Relaxed structures: Hg3MgS4

Shear strain was applied to Hg3MgS4 between [001] and [010]. The strain is the decrease of the right angle between them, in hundredths of a radian. Indices refer to the conventional cell of the ordered crystal (Amm2). On the cubic axes of the simpler crystal in which Mg and Hg aren't told apart, [001] is of the type <100> and [010] is of the type <110>. Only the atoms relaxed in the strained cells.

Hg3MgS4 (Amm2), relaxed in HSE06 (VASP):
{"group": "Amm2", "cell": {"a": 4.16, "b": 8.287, "c": 11.691}, "sites": [["Hg", "2a", 0, 0, 0.4984], ["Hg", "4e", 0.5, 0.2476, 0.2503], ["Mg", "2a", 0, 0, 0.002], ["S", "2b", 0.5, 0, 0.1176], ["S", "2b", 0.5, 0, 0.6244], ["S", "4d", 0, 0.2421, 0.8785]]}

Hg3MgS4 (Amm2), relaxed in BEEF-vdW (VASP):
{"group": "Amm2", "cell": {"a": 4.228, "b": 8.442, "c": 11.91}, "sites": [["Hg", "2a", 0, 0, 0.4967], ["Hg", "4e", 0.5, 0.2474, 0.2501], ["Mg", "2a", 0, 0, 0.0032], ["S", "2b", 0.5, 0, 0.1155], ["S", "2b", 0.5, 0, 0.624], ["S", "4d", 0, 0.2387, 0.8802]]}

Hg3MgS4 (Amm2), +1.2% shear strain between [001] and [010], relaxed in HSE06 (VASP):
{"group": "Pm", "cell": {"a": 7.125, "b": 4.16, "c": 7.206, "beta": 109.35}, "sites": [["Hg", "1a", 0.4993, 0, 0.5026], ["Hg", "1b", 0.0042, 0.5, 0.5033], ["Hg", "1b", 0.4991, 0.5, 0.9988], ["Mg", "1a", 0.0024, 0, 0.9983], ["S", "1a", 0.1195, 0, 0.3624], ["S", "1a", 0.6354, 0, 0.8783], ["S", "1b", 0.1165, 0.5, 0.8814], ["S", "1b", 0.6236, 0.5, 0.3748]]}

Hg3MgS4 (Amm2), +1.2% shear strain between [001] and [010], relaxed in PBEsol (Quantum ESPRESSO):
{"group": "Pm", "cell": {"a": 7.069, "b": 4.139, "c": 7.15, "beta": 109.23}, "sites": [["Hg", "1a", 0.4994, 0, 0.5027], ["Hg", "1b", 0.0043, 0.5, 0.5032], ["Hg", "1b", 0.4995, 0.5, 0.999], ["Mg", "1a", 0.0028, 0, 0.9979], ["S", "1a", 0.1195, 0, 0.3636], ["S", "1a", 0.634, 0, 0.8781], ["S", "1b", 0.1172, 0.5, 0.8805], ["S", "1b", 0.6234, 0.5, 0.375]]}

Hg3MgS4 (Amm2), +1.2% shear strain between [001] and [010], relaxed in r2SCAN (VASP):
{"group": "Pm", "cell": {"a": 7.125, "b": 4.162, "c": 7.206, "beta": 109.28}, "sites": [["Hg", "1a", 0.4985, 0, 0.5034], ["Hg", "1b", 0.0048, 0.5, 0.5038], ["Hg", "1b", 0.4991, 0.5, 0.999], ["Mg", "1a", 0.0029, 0, 0.9975], ["S", "1a", 0.1185, 0, 0.3604], ["S", "1a", 0.6368, 0, 0.8788], ["S", "1b", 0.1159, 0.5, 0.882], ["S", "1b", 0.6235, 0.5, 0.3751]]}

Hg3MgS4 (Amm2), +1.2% shear strain between [001] and [010], relaxed in BEEF-vdW (VASP):
{"group": "Pm", "cell": {"a": 7.258, "b": 4.229, "c": 7.34, "beta": 109.35}, "sites": [["Hg", "1a", 0.4975, 0, 0.5043], ["Hg", "1b", 0.0042, 0.5, 0.5037], ["Hg", "1b", 0.4989, 0.5, 0.9991], ["Mg", "1a", 0.0035, 0, 0.9969], ["S", "1a", 0.1177, 0, 0.3571], ["S", "1a", 0.6403, 0, 0.88], ["S", "1b", 0.1146, 0.5, 0.8835], ["S", "1b", 0.6233, 0.5, 0.3754]]}

Hg3MgS4 (Amm2), +2.4% shear strain between [001] and [010], relaxed in HSE06 (VASP):
{"group": "Pm", "cell": {"a": 7.084, "b": 4.16, "c": 7.246, "beta": 109.35}, "sites": [["Hg", "1a", 0.5003, 0, 0.5037], ["Hg", "1b", 0.0056, 0.5, 0.5044], ["Hg", "1b", 0.5003, 0.5, 0.0003], ["Mg", "1a", 0.0029, 0, 0.9987], ["S", "1a", 0.1183, 0, 0.3614], ["S", "1a", 0.6343, 0, 0.8773], ["S", "1b", 0.1155, 0.5, 0.8803], ["S", "1b", 0.6227, 0.5, 0.374]]}

Hg3MgS4 (Amm2), +2.4% shear strain between [001] and [010], relaxed in PBEsol (Quantum ESPRESSO):
{"group": "Pm", "cell": {"a": 7.029, "b": 4.139, "c": 7.19, "beta": 109.24}, "sites": [["Hg", "1a", 0.5005, 0, 0.5039], ["Hg", "1b", 0.006, 0.5, 0.5043], ["Hg", "1b", 0.5008, 0.5, 0.0008], ["Mg", "1a", 0.0032, 0, 0.9981], ["S", "1a", 0.1183, 0, 0.3623], ["S", "1a", 0.6328, 0, 0.877], ["S", "1b", 0.116, 0.5, 0.8792], ["S", "1b", 0.6225, 0.5, 0.3743]]}

Hg3MgS4 (Amm2), +2.4% shear strain between [001] and [010], relaxed in r2SCAN (VASP):
{"group": "Pm", "cell": {"a": 7.085, "b": 4.162, "c": 7.247, "beta": 109.28}, "sites": [["Hg", "1a", 0.4993, 0, 0.5043], ["Hg", "1b", 0.0067, 0.5, 0.5052], ["Hg", "1b", 0.5007, 0.5, 0.001], ["Mg", "1a", 0.0031, 0, 0.9976], ["S", "1a", 0.1171, 0, 0.359], ["S", "1a", 0.6354, 0, 0.8776], ["S", "1b", 0.1148, 0.5, 0.8809], ["S", "1b", 0.6228, 0.5, 0.3744]]}

Hg3MgS4 (Amm2), +2.4% shear strain between [001] and [010], relaxed in BEEF-vdW (VASP):
{"group": "Pm", "cell": {"a": 7.216, "b": 4.229, "c": 7.382, "beta": 109.36}, "sites": [["Hg", "1a", 0.4982, 0, 0.5051], ["Hg", "1b", 0.0059, 0.5, 0.505], ["Hg", "1b", 0.5003, 0.5, 0.0008], ["Mg", "1a", 0.0037, 0, 0.9971], ["S", "1a", 0.1164, 0, 0.3559], ["S", "1a", 0.639, 0, 0.8789], ["S", "1b", 0.1137, 0.5, 0.8826], ["S", "1b", 0.6227, 0.5, 0.3748]]}

Hg3MgS4 (Amm2), +3.6% shear strain between [001] and [010], relaxed in HSE06 (VASP):
{"group": "Pm", "cell": {"a": 7.043, "b": 4.16, "c": 7.287, "beta": 109.36}, "sites": [["Hg", "1a", 0.5013, 0, 0.5048], ["Hg", "1b", 0.007, 0.5, 0.5055], ["Hg", "1b", 0.5016, 0.5, 0.0018], ["Mg", "1a", 0.0034, 0, 0.999], ["S", "1a", 0.1171, 0, 0.3602], ["S", "1a", 0.6332, 0, 0.8763], ["S", "1b", 0.1145, 0.5, 0.8791], ["S", "1b", 0.6218, 0.5, 0.3733]]}

Hg3MgS4 (Amm2), +3.6% shear strain between [001] and [010], relaxed in PBEsol (Quantum ESPRESSO):
{"group": "Pm", "cell": {"a": 6.989, "b": 4.139, "c": 7.231, "beta": 109.24}, "sites": [["Hg", "1a", 0.5014, 0, 0.5051], ["Hg", "1b", 0.0075, 0.5, 0.5055], ["Hg", "1b", 0.5022, 0.5, 0.0025], ["Mg", "1a", 0.0038, 0, 0.9983], ["S", "1a", 0.1169, 0, 0.361], ["S", "1a", 0.6317, 0, 0.876], ["S", "1b", 0.115, 0.5, 0.878], ["S", "1b", 0.6216, 0.5, 0.3736]]}

Hg3MgS4 (Amm2), +3.6% shear strain between [001] and [010], relaxed in r2SCAN (VASP):
{"group": "Pm", "cell": {"a": 7.044, "b": 4.162, "c": 7.288, "beta": 109.29}, "sites": [["Hg", "1a", 0.5002, 0, 0.5053], ["Hg", "1b", 0.0085, 0.5, 0.5066], ["Hg", "1b", 0.5023, 0.5, 0.0028], ["Mg", "1a", 0.0034, 0, 0.9978], ["S", "1a", 0.1157, 0, 0.3577], ["S", "1a", 0.6341, 0, 0.8764], ["S", "1b", 0.1138, 0.5, 0.8797], ["S", "1b", 0.622, 0.5, 0.3738]]}

Hg3MgS4 (Amm2), +3.6% shear strain between [001] and [010], relaxed in BEEF-vdW (VASP):
{"group": "Pm", "cell": {"a": 7.175, "b": 4.229, "c": 7.423, "beta": 109.36}, "sites": [["Hg", "1a", 0.4989, 0, 0.5059], ["Hg", "1b", 0.0076, 0.5, 0.5062], ["Hg", "1b", 0.5018, 0.5, 0.0025], ["Mg", "1a", 0.0039, 0, 0.9971], ["S", "1a", 0.1151, 0, 0.3546], ["S", "1a", 0.6377, 0, 0.8778], ["S", "1b", 0.1129, 0.5, 0.8816], ["S", "1b", 0.622, 0.5, 0.3743]]}
